Relaxed structures: BaMg2PtAu

One point defect at a time was put into BaMg2PtAu: Pt-on-Au antisite; C interstitial. The perfect cell has 25 atoms. Its lattice was held, and the atoms relaxed.

BaMg2PtAu (I4mm), relaxed in r2SCAN+D3(BJ)-ATM:
{"group": "I4mm", "cell": {"a": 4.38, "c": 12.27}, "sites": [["Au", "2a", 0, 0, 0.6179], ["Ba", "2a", 0, 0, 0.0001], ["Mg", "4b", 0, 0.5, 0.2587], ["Pt", "2a", 0, 0, 0.385]]}

A neutral Pt-on-Au antisite in BaMg2PtAu (I4mm), 25-atom cell, relaxed in r2SCAN:
{"group": "I4", "cell": {"a": 9.861, "c": 12.285}, "sites": [["Au", "8c", 0.0983, 0.7005, 0.3182], ["Ba", "2a", 0, 0, 0.1991], ["Ba", "8c", 0.0994, 0.7027, 0.7016], ["Mg", "4b", 0, 0.5, 0.4599], ["Mg", "8c", 0.0974, 0.1952, 0.9551], ["Mg", "8c", 0.1014, 0.199, 0.4598], ["Pt", "2a", 0, 0, 0.5889], ["Pt", "2a", 0, 0, 0.8179], ["Pt", "8c", 0.1001, 0.7004, 0.0844]]}

A neutral Pt-on-Au antisite in BaMg2PtAu (I4mm), 25-atom cell, relaxed in PBEsol:
{"group": "I4", "cell": {"a": 9.773, "c": 12.181}, "sites": [["Au", "8c", 0.0982, 0.7003, 0.3166], ["Ba", "2a", 0, 0, 0.1984], ["Ba", "8c", 0.0993, 0.7029, 0.7011], ["Mg", "4b", 0, 0.5, 0.4598], ["Mg", "8c", 0.0976, 0.1957, 0.9549], ["Mg", "8c", 0.1013, 0.199, 0.4595], ["Pt", "2a", 0, 0, 0.5911], ["Pt", "2a", 0, 0, 0.8161], ["Pt", "8c", 0.1001, 0.7006, 0.0872]]}

A neutral Pt-on-Au antisite in BaMg2PtAu (I4mm), 25-atom cell, relaxed in r2SCAN+D3(BJ)-ATM:
{"group": "I4", "cell": {"a": 9.794, "c": 12.27}, "sites": [["Au", "8c", 0.0982, 0.7004, 0.3182], ["Ba", "2a", 0, 0, 0.1989], ["Ba", "8c", 0.0994, 0.7026, 0.7015], ["Mg", "4b", 0, 0.5, 0.4598], ["Mg", "8c", 0.0975, 0.1954, 0.955], ["Mg", "8c", 0.1014, 0.199, 0.4596], ["Pt", "2a", 0, 0, 0.589], ["Pt", "2a", 0, 0, 0.8178], ["Pt", "8c", 0.1001, 0.7005, 0.0849]]}

A neutral C interstitial in BaMg2PtAu (I4mm), 25-atom cell, relaxed in r2SCAN:
{"group": "I4", "cell": {"a": 9.861, "c": 12.285}, "sites": [["Au", "2a", 0, 0, 0.627], ["Au", "8c", 0.1021, 0.6901, 0.1118], ["Ba", "2a", 0, 0, 0.0071], ["Ba", "8c", 0.0971, 0.703, 0.4973], ["C", "2a", 0, 0, 0.2433], ["Mg", "4b", 0, 0.5, 0.2574], ["Mg", "8c", 0.0986, 0.2011, 0.7609], ["Mg", "8c", 0.1009, 0.2012, 0.2472], ["Pt", "2a", 0, 0, 0.4053], ["Pt", "8c", 0.1059, 0.698, 0.8816]]}

A neutral C interstitial in BaMg2PtAu (I4mm), 25-atom cell, relaxed in PBEsol:
{"group": "I4", "cell": {"a": 9.773, "c": 12.181}, "sites": [["Au", "2a", 0, 0, 0.6243], ["Au", "8c", 0.1022, 0.6896, 0.1114], ["Ba", "2a", 0, 0, 0.007], ["Ba", "8c", 0.0974, 0.7029, 0.4968], ["C", "2a", 0, 0, 0.2402], ["Mg", "4b", 0, 0.5, 0.258], ["Mg", "8c", 0.098, 0.2012, 0.7606], ["Mg", "8c", 0.1017, 0.2023, 0.2471], ["Pt", "2a", 0, 0, 0.403], ["Pt", "8c", 0.1058, 0.6983, 0.8847]]}

A neutral C interstitial in BaMg2PtAu (I4mm), 25-atom cell, relaxed in r2SCAN+D3(BJ)-ATM:
{"group": "I4", "cell": {"a": 9.794, "c": 12.27}, "sites": [["Au", "2a", 0, 0, 0.6264], ["Au", "8c", 0.1023, 0.6899, 0.1121], ["Ba", "2a", 0, 0, 0.0069], ["Ba", "8c", 0.0973, 0.7029, 0.4972], ["C", "2a", 0, 0, 0.2423], ["Mg", "4b", 0, 0.5, 0.2575], ["Mg", "8c", 0.0984, 0.201, 0.7607], ["Mg", "8c", 0.1011, 0.2016, 0.2472], ["Pt", "2a", 0, 0, 0.4049], ["Pt", "8c", 0.1058, 0.6981, 0.8823]]}
